Relaxed structures: CoNi2Si6

One point defect at a time was put into CoNi2Si6: Co vacancy; Si-on-Ni antisite. The perfect cell has 36 atoms. Its lattice was held, and the atoms relaxed.

A neutral Co vacancy in CoNi2Si6 (Immm), 36-atom cell, relaxed in PBEsol (VASP):
{"group": "Fmmm", "cell": {"a": 7.558, "b": 10.699, "c": 22.634}, "sites": [["Co", "4b", 0, 0, 0.5], ["Co", "8f", 0.25, 0.25, 0.25], ["Ni", "8i", 0, 0, 0.1621], ["Ni", "8i", 0, 0, 0.3319], ["Ni", "16j", 0.25, 0.25, 0.082], ["Si", "16m", 0, 0.1211, 0.0772], ["Si", "16m", 0, 0.1242, 0.4166], ["Si", "16m", 0, 0.1257, 0.2483], ["Si", "16o", 0.2424, 0.1179, 0], ["Si", "32p", 0.2488, 0.1266, 0.3329]]}

A neutral Si-on-Ni antisite in CoNi2Si6 (Immm), 36-atom cell, relaxed in PBEsol (VASP):
{"group": "Fmm2", "cell": {"a": 7.558, "b": 10.699, "c": 22.634}, "sites": [["Co", "4a", 0, 0, 0.4984], ["Co", "4a", 0, 0, 0.9991], ["Co", "8b", 0.25, 0.25, 0.2513], ["Ni", "4a", 0, 0, 0.1665], ["Ni", "4a", 0, 0, 0.334], ["Ni", "4a", 0, 0, 0.8344], ["Ni", "8b", 0.25, 0.25, 0.0828], ["Ni", "8b", 0.25, 0.25, 0.4165], ["Si", "4a", 0, 0, 0.6663], ["Si", "8c", 0, 0.1231, 0.0813], ["Si", "8c", 0, 0.125, 0.417], ["Si", "8c", 0, 0.125, 0.9175], ["Si", "8c", 0, 0.1255, 0.2512], ["Si", "8c", 0, 0.1287, 0.5783], ["Si", "8c", 0, 0.1314, 0.7537], ["Si", "16e", 0.2393, 0.1295, 0.1678], ["Si", "16e", 0.2489, 0.1227, 0.9991], ["Si", "16e", 0.249, 0.1251, 0.3336]]}
